Relaxed structures: SiSn

In SiSn, one Sn atom in 12 (site 3 of 6) was replaced by As or Bi. All runs used one cell of 24 atoms, in which the atoms and the lattice relaxed.

SiSn (Pm), relaxed in r2SCAN (our DFT code):
{"group": "Pm", "cell": {"a": 7.363, "b": 4.239, "c": 10.414, "beta": 90.2}, "sites": [["Si", "1a", 0.3537, 0, 0.5749], ["Si", "1a", 0.6656, 0, 0.1692], ["Si", "1b", 0.1471, 0.5, 0.8956], ["Si", "1b", 0.5068, 0.5, 0.5142], ["Si", "1b", 0.818, 0.5, 0.5998], ["Si", "1b", 0.8393, 0.5, 0.8283], ["Sn", "1a", 0.3231, 0, 0.8218], ["Sn", "1a", 0.6786, 0, 0.9209], ["Sn", "1a", 0.9872, 0, 0.2518], ["Sn", "1a", 0.9997, 0, 0.5191], ["Sn", "1b", 0.1684, 0.5, 0.145], ["Sn", "1b", 0.5123, 0.5, 0.2594]]}

SiSn (Pm), relaxed in PBEsol (our DFT code):
{"group": "Pm", "cell": {"a": 7.343, "b": 4.221, "c": 10.369, "beta": 90.2}, "sites": [["Si", "1a", 0.1468, 0, 0.8945], ["Si", "1a", 0.5066, 0, 0.5149], ["Si", "1a", 0.8177, 0, 0.5993], ["Si", "1a", 0.8387, 0, 0.8281], ["Si", "1b", 0.3547, 0.5, 0.5737], ["Si", "1b", 0.6652, 0.5, 0.1694], ["Sn", "1a", 0.1692, 0, 0.1441], ["Sn", "1a", 0.5118, 0, 0.2603], ["Sn", "1b", 0.0006, 0.5, 0.5206], ["Sn", "1b", 0.3235, 0.5, 0.8211], ["Sn", "1b", 0.6785, 0.5, 0.921], ["Sn", "1b", 0.9868, 0.5, 0.2529]]}

SiSn (Pm), relaxed in vdW-DF2 (VASP):
{"group": "Pm", "cell": {"a": 7.633, "b": 4.374, "c": 10.784, "beta": 90.23}, "sites": [["Si", "1a", 0.3548, 0, 0.5755], ["Si", "1a", 0.667, 0, 0.1687], ["Si", "1b", 0.1439, 0.5, 0.894], ["Si", "1b", 0.5088, 0.5, 0.516], ["Si", "1b", 0.8178, 0.5, 0.6013], ["Si", "1b", 0.8397, 0.5, 0.8276], ["Sn", "1a", 0.3215, 0, 0.8214], ["Sn", "1a", 0.678, 0, 0.9203], ["Sn", "1a", 0.986, 0, 0.252], ["Sn", "1a", 0.9998, 0, 0.52], ["Sn", "1b", 0.1691, 0.5, 0.1436], ["Sn", "1b", 0.5137, 0.5, 0.2596]]}

SiSn (Pm), relaxed in r2SCAN+SOC (our DFT code):
{"group": "Pm", "cell": {"a": 7.356, "b": 4.24, "c": 10.408, "beta": 90.18}, "sites": [["Si", "1a", 0.3538, 0, 0.5745], ["Si", "1a", 0.6653, 0, 0.169], ["Si", "1b", 0.1473, 0.5, 0.8956], ["Si", "1b", 0.5066, 0.5, 0.5147], ["Si", "1b", 0.8181, 0.5, 0.5997], ["Si", "1b", 0.8393, 0.5, 0.8284], ["Sn", "1a", 0.323, 0, 0.8215], ["Sn", "1a", 0.6784, 0, 0.9206], ["Sn", "1a", 0.9872, 0, 0.252], ["Sn", "1a", 0.9997, 0, 0.5193], ["Sn", "1b", 0.1686, 0.5, 0.1451], ["Sn", "1b", 0.5127, 0.5, 0.2598]]}

SiSn (Pm), relaxed in HSE06 (our DFT code):
{"group": "Pm", "cell": {"a": 7.333, "b": 4.233, "c": 10.418, "beta": 90.19}, "sites": [["Si", "1a", 0.3529, 0, 0.5766], ["Si", "1a", 0.6653, 0, 0.1693], ["Si", "1b", 0.1478, 0.5, 0.8966], ["Si", "1b", 0.5074, 0.5, 0.5122], ["Si", "1b", 0.8187, 0.5, 0.5999], ["Si", "1b", 0.8391, 0.5, 0.8287], ["Sn", "1a", 0.3232, 0, 0.8231], ["Sn", "1a", 0.6793, 0, 0.9213], ["Sn", "1a", 0.9884, 0, 0.2509], ["Sn", "1a", 0.9992, 0, 0.5177], ["Sn", "1b", 0.1666, 0.5, 0.1458], ["Sn", "1b", 0.5121, 0.5, 0.2578]]}

SiSn (Pm), relaxed in LDA (CP2K):
{"group": "Pm", "cell": {"a": 7.23, "b": 4.174, "c": 10.224, "beta": 90.15}, "sites": [["Si", "1a", 0.3523, 0, 0.5752], ["Si", "1a", 0.6655, 0, 0.1692], ["Si", "1b", 0.1494, 0.5, 0.8971], ["Si", "1b", 0.5056, 0.5, 0.5131], ["Si", "1b", 0.8187, 0.5, 0.5986], ["Si", "1b", 0.8393, 0.5, 0.8288], ["Sn", "1a", 0.3244, 0, 0.8225], ["Sn", "1a", 0.6784, 0, 0.9205], ["Sn", "1a", 0.9882, 0, 0.2514], ["Sn", "1a", 0.9991, 0, 0.5177], ["Sn", "1b", 0.1675, 0.5, 0.1473], ["Sn", "1b", 0.5114, 0.5, 0.2584]]}

As substituting for Sn (site 3 of 6) in SiSn (Pm), 1 in 12, relaxed in r2SCAN (our DFT code):
24
Lattice="0 -8.4522 0 7.3334 -4.2261 -0.0297 -0.0422 4.2261 10.34" pbc="T T T"
Sn 2.355 -8.452 0.825
Sn 2.324 -4.226 0.824
Si 6.261 -10.546 1.049
Si 6.261 -6.358 1.049
Sn 4.959 -8.452 1.841
Si 1.171 -6.353 1.792
Sn 4.974 -4.226 1.798
Si 1.171 -2.099 1.792
Si 1.339 -6.34 4.159
Si 1.339 -2.112 4.159
Si 4.713 -8.452 4.404
Si 4.715 -4.226 4.398
Sn -0.011 -4.226 4.932
Si 3.603 -6.338 4.988
Si 3.603 -2.114 4.988
Sn -0.002 0 5.02
Sn 3.514 -6.339 7.622
Sn 3.514 -2.113 7.622
Sn 0.087 -4.226 7.704
As 0.054 0 7.761
Si 2.433 -4.226 8.593
Si 2.314 0 8.557
Sn 6.09 -6.315 8.783
Sn 6.09 -2.137 8.783

As substituting for Sn (site 3 of 6) in SiSn (Pm), 1 in 12, relaxed in PBEsol (our DFT code):
24
Lattice="0 -8.4228 0 7.3088 -4.2114 -0.0144 -0.0205 4.2114 10.3099" pbc="T T T"
Sn 2.35 -8.423 0.818
Sn 2.32 -4.211 0.829
Si 6.247 -10.506 1.065
Si 6.247 -6.34 1.065
Sn 4.941 -8.423 1.849
Si 1.175 -6.334 1.794
Sn 4.964 -4.211 1.796
Si 1.175 -2.089 1.794
Si 1.339 -6.319 4.155
Si 1.339 -2.104 4.155
Si 4.699 -8.423 4.405
Si 4.707 -4.211 4.387
Sn 7.297 -8.423 4.895
Si 3.601 -6.316 4.981
Si 3.601 -2.107 4.981
Sn -0.002 0 5.005
Sn 3.525 -6.32 7.605
Sn 3.525 -2.103 7.605
Sn 0.105 -4.211 7.674
As 0.069 0 7.734
Si 2.321 0 8.54
Si 2.447 -4.211 8.566
Sn 6.089 -6.291 8.775
Sn 6.089 -2.132 8.775

As substituting for Sn (site 3 of 6) in SiSn (Pm), 1 in 12, relaxed in vdW-DF2 (VASP):
24
Lattice="0 -8.7441 0 7.5836 -4.3721 -0.0161 -0.0227 4.3721 10.7634" pbc="T T T"
Sn 2.439 -8.744 0.855
Sn 2.415 -4.372 0.865
Si 6.504 -10.908 1.117
Si 6.504 -6.58 1.117
Sn 5.143 -8.744 1.917
Si 1.217 -6.571 1.877
Sn 5.168 -4.372 1.878
Si 1.217 -2.173 1.877
Si 1.378 -6.556 4.315
Si 1.378 -2.189 4.315
Si 4.876 -8.744 4.559
Si 4.877 -4.372 4.563
Si 3.716 -6.558 5.192
Sn -0.011 -4.372 5.16
Si 3.716 -2.186 5.192
Sn -0.003 0 5.233
Sn 3.643 -6.549 7.939
Sn 3.643 -2.195 7.939
Sn 0.103 -4.372 8.034
As 0.092 0 8.083
Si 2.517 -4.372 8.947
Si 2.417 0 8.921
Sn 6.318 -6.53 9.17
Sn 6.318 -2.214 9.17

As substituting for Sn (site 3 of 6) in SiSn (Pm), 1 in 12, relaxed in r2SCAN+SOC (our DFT code):
24
Lattice="0 -8.4499 0 7.3306 -4.2249 -0.0301 -0.0428 4.2249 10.3372" pbc="T T T"
Sn 2.354 -8.45 0.824
Sn 2.323 -4.225 0.824
Si 6.257 -10.544 1.048
Si 6.257 -6.356 1.048
Sn 4.957 -8.45 1.839
Si 1.17 -6.352 1.791
Sn 4.972 -4.225 1.798
Si 1.17 -2.098 1.791
Si 1.338 -6.338 4.159
Si 1.338 -2.112 4.159
Si 4.712 -8.45 4.402
Si 4.714 -4.225 4.397
Sn -0.011 -4.225 4.931
Si 3.603 -6.337 4.987
Si 3.603 -2.113 4.987
Sn -0.001 0 5.018
Sn 3.512 -6.337 7.62
Sn 3.512 -2.113 7.62
Sn 0.085 -4.225 7.702
As 0.053 0 7.759
Si 2.43 -4.225 8.591
Si 2.314 0 8.555
Sn 6.087 -6.314 8.78
Sn 6.087 -2.136 8.78

As substituting for Sn (site 3 of 6) in SiSn (Pm), 1 in 12, relaxed in HSE06 (our DFT code):
24
Lattice="0 -8.4258 0 7.3137 -4.2129 -0.0241 -0.0341 4.2129 10.3435" pbc="T T T"
Sn 2.347 -8.426 0.826
Sn 2.317 -4.213 0.829
Si 6.242 -10.512 1.046
Si 6.242 -6.339 1.046
Sn 4.943 -8.426 1.841
Si 1.166 -6.334 1.797
Sn 4.963 -4.213 1.795
Si 1.166 -2.091 1.797
Si 1.333 -6.32 4.169
Si 1.333 -2.105 4.169
Si 4.71 -8.426 4.401
Si 4.713 -4.213 4.393
Sn -0.009 -4.213 4.944
Si 3.601 -6.32 5.002
Si 3.601 -2.105 5.002
Sn -0.003 0 5.029
Sn 3.513 -6.321 7.628
Sn 3.513 -2.105 7.628
Sn 0.1 -4.213 7.707
As 0.059 0 7.757
Si 2.438 -4.213 8.601
Si 2.313 0 8.564
Sn 6.08 -6.298 8.785
Sn 6.08 -2.128 8.785

As substituting for Sn (site 3 of 6) in SiSn (Pm), 1 in 12, relaxed in LDA (CP2K):
24
Lattice="0 -8.3285 0 7.2046 -4.1643 -0.0253 -0.036 4.1643 10.1447" pbc="T T T"
Sn 2.315 -8.329 0.815
Sn 2.279 -4.164 0.822
Si 6.133 -10.391 1.021
Si 6.133 -6.266 1.021
Sn 4.861 -8.329 1.802
Si 1.148 -6.264 1.755
Sn 4.879 -4.164 1.755
Si 1.148 -2.065 1.755
Si 1.308 -6.248 4.097
Si 1.308 -2.081 4.097
Si 4.639 -8.329 4.323
Si 4.641 -4.164 4.314
Sn -0.009 -4.164 4.849
Si 3.552 -6.247 4.904
Si 3.552 -2.082 4.904
Sn -0.001 0 4.921
Sn 3.469 -6.244 7.487
Sn 3.469 -2.085 7.487
Sn 0.091 -4.164 7.558
As 0.051 0 7.608
Si 2.4 -4.164 8.431
Si 2.3 0 8.406
Sn 5.992 -6.235 8.603
Sn 5.992 -2.094 8.603

Bi substituting for Sn (site 3 of 6) in SiSn (Pm), 1 in 12, relaxed in r2SCAN (our DFT code):
24
Lattice="0 -8.5081 0 7.3877 -4.254 -0.0239 -0.034 4.254 10.4529" pbc="T T T"
Sn 2.379 -8.508 0.838
Sn 2.361 -4.254 0.828
Si 6.3 -10.638 1.116
Si 6.3 -6.379 1.116
Si 1.19 -6.383 1.795
Si 1.19 -2.125 1.795
Sn 4.998 -8.508 1.871
Sn 4.988 -4.254 1.87
Si 1.369 -6.356 4.169
Si 1.369 -2.152 4.169
Si 4.726 -4.254 4.448
Si 4.76 -8.508 4.452
Sn -0.009 0 4.847
Sn -0.005 -4.254 4.998
Si 3.635 -6.381 5.055
Si 3.635 -2.127 5.055
Sn 3.56 -6.379 7.711
Sn 3.56 -2.129 7.711
Sn 0.117 -4.254 7.793
Bi -0.004 0 7.781
Si 2.472 -4.254 8.698
Si 2.464 0 8.689
Sn 6.073 -6.49 8.97
Sn 6.073 -2.018 8.97

Bi substituting for Sn (site 3 of 6) in SiSn (Pm), 1 in 12, relaxed in PBEsol (our DFT code):
24
Lattice="0 -8.4786 0 7.3583 -4.2393 -0.0246 -0.035 4.2393 10.4047" pbc="T T T"
Sn 2.368 -8.479 0.833
Sn 2.344 -4.239 0.816
Si 6.278 -10.601 1.124
Si 6.278 -6.356 1.124
Si 1.193 -6.362 1.791
Si 1.193 -2.117 1.791
Sn 4.976 -8.479 1.865
Sn 4.962 -4.239 1.857
Si 1.371 -6.332 4.157
Si 1.371 -2.147 4.157
Si 4.738 -8.479 4.438
Si 4.7 -4.239 4.429
Sn -0.014 0 4.798
Si 3.628 -6.361 5.036
Sn -0.008 -4.239 4.961
Si 3.628 -2.118 5.036
Sn 3.547 -6.366 7.676
Sn 0.132 -4.239 7.745
Bi 7.32 -4.239 7.703
Sn 3.547 -2.113 7.676
Si 2.426 0 8.638
Si 2.479 -4.239 8.657
Sn 6.05 -6.484 8.937
Sn 6.05 -1.995 8.937

Bi substituting for Sn (site 3 of 6) in SiSn (Pm), 1 in 12, relaxed in vdW-DF2 (VASP):
24
Lattice="0 -8.8123 0 7.6474 -4.4061 -0.0156 -0.022 4.4061 10.884" pbc="T T T"
Sn 2.464 -8.812 0.867
Sn 2.455 -4.406 0.872
Si 6.55 -11.012 1.177
Si 6.55 -6.613 1.177
Sn 5.187 -8.812 1.942
Si 1.234 -6.612 1.878
Sn 5.19 -4.406 1.943
Si 1.234 -2.201 1.878
Si 1.403 -6.586 4.322
Si 1.403 -2.226 4.322
Si 4.922 -8.812 4.602
Si 4.899 -4.406 4.607
Sn -0.006 0 5.097
Sn 7.636 -8.812 5.202
Si 3.75 -6.616 5.253
Si 3.75 -2.196 5.253
Sn 3.688 -6.599 8.035
Sn 3.688 -2.213 8.035
Sn 0.122 -4.406 8.125
Bi 0.03 0 8.13
Si 2.549 -4.406 9.057
Si 2.576 0 9.062
Sn 6.302 -6.712 9.36
Sn 6.302 -2.1 9.36

Bi substituting for Sn (site 3 of 6) in SiSn (Pm), 1 in 12, relaxed in r2SCAN+SOC (our DFT code):
24
Lattice="0 -8.5024 0 7.3866 -4.2512 -0.0242 -0.0344 4.2512 10.4512" pbc="T T T"
Sn 2.378 -8.502 0.839
Sn 2.361 -4.251 0.828
Si 6.299 -10.63 1.116
Si 6.299 -6.374 1.116
Si 1.19 -6.379 1.795
Si 1.19 -2.123 1.795
Sn 4.997 -8.502 1.871
Sn 4.987 -4.251 1.87
Si 1.368 -6.352 4.169
Si 1.368 -2.151 4.169
Si 4.726 -4.251 4.447
Si 4.76 -8.502 4.45
Sn -0.01 0 4.845
Sn -0.005 -4.251 4.997
Si 3.635 -6.377 5.053
Si 3.635 -2.125 5.053
Sn 3.558 -6.374 7.708
Sn 3.558 -2.129 7.708
Sn 0.115 -4.251 7.791
Bi -0.003 0 7.779
Si 2.47 -4.251 8.698
Si 2.467 0 8.688
Sn 6.07 -6.486 8.968
Sn 6.07 -2.016 8.968

Bi substituting for Sn (site 3 of 6) in SiSn (Pm), 1 in 12, relaxed in HSE06 (our DFT code):
24
Lattice="0 -8.5025 0 7.3476 -4.2513 -0.0204 -0.0289 4.2513 10.44" pbc="T T T"
Sn 2.363 -8.503 0.837
Sn 2.348 -4.251 0.829
Si 6.26 -10.631 1.109
Si 6.26 -6.374 1.109
Si 1.185 -6.381 1.792
Si 1.185 -2.122 1.792
Sn 4.971 -8.503 1.863
Sn 4.963 -4.251 1.871
Si 1.361 -6.358 4.17
Si 1.361 -2.145 4.17
Si 4.738 -8.503 4.438
Si 4.708 -4.251 4.445
Sn -0.006 0 4.861
Sn 0 -4.251 4.993
Si 3.634 -6.381 5.054
Si 3.634 -2.122 5.054
Sn 3.54 -6.376 7.7
Sn 3.54 -2.127 7.7
Sn 0.122 -4.251 7.778
Bi -0.009 0 7.786
Si 2.468 -4.251 8.689
Si 2.454 0 8.682
Sn 6.04 -6.495 8.957
Sn 6.04 -2.008 8.957

Bi substituting for Sn (site 3 of 6) in SiSn (Pm), 1 in 12, relaxed in LDA (CP2K):
24
Lattice="0 -8.3906 0 7.2475 -4.1953 -0.0127 -0.0181 4.1953 10.2492" pbc="T T T"
Sn 2.336 -8.391 0.83
Sn 2.316 -4.195 0.823
Si 6.166 -10.49 1.092
Si 6.166 -6.291 1.092
Sn 4.897 -8.391 1.833
Si 1.17 -6.297 1.757
Sn 4.888 -4.195 1.832
Si 1.17 -2.094 1.757
Si 1.339 -6.27 4.106
Si 1.339 -2.121 4.106
Si 4.678 -8.391 4.37
Si 4.644 -4.195 4.37
Sn -0.005 0 4.755
Sn 0 -4.195 4.912
Si 3.583 -6.296 4.968
Si 3.583 -2.095 4.968
Sn 3.514 -6.29 7.571
Sn 0.128 -4.195 7.642
Sn 3.514 -2.1 7.571
Bi 0.007 0 7.633
Si 2.445 -4.195 8.531
Si 2.446 0 8.529
Sn 5.976 -6.409 8.784
Sn 5.976 -1.982 8.784
